Relaxed structures: Sc5FeZn4

Films of Sc5FeZn4 with (110) faces were cut to different thicknesses. Each has the bulk's composition, and bare surfaces. Indices refer to the conventional cell of the ordered crystal (P4/mmm). The in-plane lattice was held at the bulk's, and all atoms relaxed.

The (110) surface of Sc5FeZn4 (P4/mmm), 4.6 Å film, relaxed in PBEsol:
20
Lattice="16.5962 0 0 0 4.5588 0 0 0 15.2795" pbc="T T F"
Sc 3.304 2.279 6.12
Sc 13.292 2.279 6.12
Sc 0 2.279 6.386
Sc 6.63 2.279 6.406
Sc 9.966 2.279 6.406
Zn 1.81 0 6.779
Zn 4.75 0 6.778
Zn 11.846 0 6.778
Zn 14.786 0 6.779
Fe 8.298 0 7.35
Fe 8.298 2.279 7.929
Zn 1.81 2.279 8.501
Zn 4.75 2.279 8.502
Zn 11.846 2.279 8.502
Zn 14.786 2.279 8.501
Sc 0 0 8.893
Sc 6.63 0 8.873
Sc 9.966 0 8.873
Sc 3.304 0 9.159
Sc 13.292 0 9.159

The (110) surface of Sc5FeZn4 (P4/mmm), 4.6 Å film, relaxed in r2SCAN:
20
Lattice="16.7092 0 0 0 4.6084 0 0 0 15.2795" pbc="T T F"
Sc 3.331 2.304 6.134
Sc 13.378 2.304 6.134
Sc 0 2.304 6.367
Sc 6.671 2.304 6.389
Sc 10.038 2.304 6.389
Zn 1.808 0 6.756
Zn 4.795 0 6.75
Zn 11.914 0 6.75
Zn 14.901 0 6.756
Fe 8.355 0 7.376
Fe 8.355 2.304 7.904
Zn 1.808 2.304 8.523
Zn 4.795 2.304 8.529
Zn 11.914 2.304 8.529
Zn 14.901 2.304 8.523
Sc 0 0 8.913
Sc 6.671 0 8.891
Sc 10.038 0 8.891
Sc 3.331 0 9.146
Sc 13.378 0 9.146

The (110) surface of Sc5FeZn4 (P4/mmm), 6.8 Å film, spin-polarized, relaxed in PBEsol:
30
Lattice="16.5962 0 0 0 4.5588 0 0 0 17.5589" pbc="T T F"
Sc 0 2.279 6.419
Sc 3.35 2.279 6.48
Sc 6.82 2.279 6.545
Sc 9.777 2.279 6.545
Sc 13.246 2.279 6.48
Zn 1.669 0 6.553
Zn 5.098 0 6.604
Zn 11.498 0 6.604
Zn 14.927 0 6.553
Fe 8.298 0 6.752
Sc 0 0 8.779
Sc 3.375 0 8.779
Sc 6.831 0 8.779
Sc 9.765 0 8.779
Sc 13.222 0 8.779
Zn 1.646 2.279 8.779
Zn 5.08 2.279 8.779
Fe 8.298 2.279 8.779
Zn 11.517 2.279 8.779
Zn 14.95 2.279 8.779
Fe 8.298 0 10.807
Zn 1.669 0 11.006
Zn 5.098 0 10.955
Zn 11.498 0 10.955
Zn 14.927 0 11.006
Sc 6.82 2.279 11.014
Sc 9.777 2.279 11.014
Sc 0 2.279 11.139
Sc 3.35 2.279 11.079
Sc 13.246 2.279 11.079

The (110) surface of Sc5FeZn4 (P4/mmm), 6.8 Å film, spin-polarized, relaxed in r2SCAN (doubtful):
30
Lattice="16.7092 0 0 0 4.6084 0 0 0 17.5589" pbc="T T F"
Sc 0 2.304 6.393
Sc 3.348 2.304 6.418
Sc 6.767 2.304 6.444
Sc 9.942 2.304 6.444
Sc 13.361 2.304 6.418
Zn 1.675 0 6.523
Zn 5.062 0 6.546
Zn 11.647 0 6.546
Zn 15.034 0 6.523
Fe 8.355 0 6.646
Sc 0 0 8.779
Sc 3.357 0 8.779
Sc 6.783 0 8.779
Sc 9.926 0 8.779
Sc 13.353 0 8.779
Zn 1.663 2.304 8.779
Zn 5.054 2.304 8.779
Fe 8.355 2.304 8.779
Zn 11.655 2.304 8.779
Zn 15.046 2.304 8.779
Fe 8.355 0 10.913
Zn 1.675 0 11.036
Zn 5.062 0 11.012
Zn 11.647 0 11.012
Zn 15.034 0 11.036
Sc 3.348 2.304 11.141
Sc 6.767 2.304 11.115
Sc 9.942 2.304 11.115
Sc 13.361 2.304 11.141
Sc 0 2.304 11.166

The (110) surface of Sc5FeZn4 (P4/mmm), 9.1 Å film, spin-polarized, relaxed in PBEsol:
40
Lattice="16.5962 0 0 0 4.5588 0 0 0 19.8384" pbc="T T F"
Sc 0 2.279 6.373
Sc 3.395 2.279 6.415
Sc 13.201 2.279 6.415
Sc 6.83 2.279 6.548
Sc 9.766 2.279 6.548
Zn 1.663 0 6.587
Zn 14.933 0 6.587
Zn 5.12 0 6.658
Zn 11.477 0 6.658
Fe 8.298 0 6.859
Zn 1.664 2.279 8.636
Zn 14.932 2.279 8.636
Zn 5.031 2.279 8.666
Fe 8.298 2.279 8.691
Zn 11.566 2.279 8.666
Sc 0 0 8.832
Sc 3.35 0 8.802
Sc 13.247 0 8.802
Sc 6.81 0 8.861
Sc 9.786 0 8.861
Sc 0 2.279 11.007
Sc 3.35 2.279 11.037
Sc 6.81 2.279 10.978
Sc 9.786 2.279 10.978
Sc 13.247 2.279 11.037
Fe 8.298 0 11.148
Zn 1.664 0 11.203
Zn 5.031 0 11.173
Zn 11.566 0 11.173
Zn 14.932 0 11.203
Fe 8.298 2.279 12.979
Zn 5.12 2.279 13.18
Zn 11.477 2.279 13.18
Sc 6.83 0 13.291
Sc 9.766 0 13.291
Zn 1.663 2.279 13.252
Zn 14.933 2.279 13.252
Sc 3.395 0 13.424
Sc 13.201 0 13.424
Sc 0 0 13.465

The (110) surface of Sc5FeZn4 (P4/mmm), 9.1 Å film, spin-polarized, relaxed in r2SCAN (doubtful):
40
Lattice="16.7092 0 0 0 4.6084 0 0 0 19.8384" pbc="T T F"
Sc 0 2.304 6.294
Sc 3.355 2.304 6.296
Sc 6.785 2.304 6.254
Sc 9.925 2.304 6.254
Sc 13.354 2.304 6.296
Zn 1.668 0 6.571
Zn 5.077 0 6.59
Zn 11.632 0 6.59
Zn 15.041 0 6.571
Fe 8.355 0 6.807
Fe 8.355 2.304 8.352
Zn 5.061 2.304 8.525
Zn 11.649 2.304 8.525
Zn 1.683 2.304 8.583
Zn 15.027 2.304 8.583
Sc 0 0 8.819
Sc 3.364 0 8.814
Sc 13.346 0 8.814
Sc 6.751 0 8.871
Sc 9.958 0 8.871
Sc 0 2.304 11.02
Sc 3.364 2.304 11.025
Sc 6.751 2.304 10.967
Sc 9.958 2.304 10.967
Sc 13.346 2.304 11.025
Zn 1.683 0 11.255
Zn 5.061 0 11.314
Zn 11.649 0 11.314
Zn 15.027 0 11.255
Fe 8.355 0 11.487
Fe 8.355 2.304 13.031
Zn 5.077 2.304 13.248
Zn 11.632 2.304 13.248
Zn 1.668 2.304 13.267
Zn 15.041 2.304 13.267
Sc 0 0 13.544
Sc 3.355 0 13.543
Sc 13.354 0 13.543
Sc 6.785 0 13.584
Sc 9.925 0 13.584
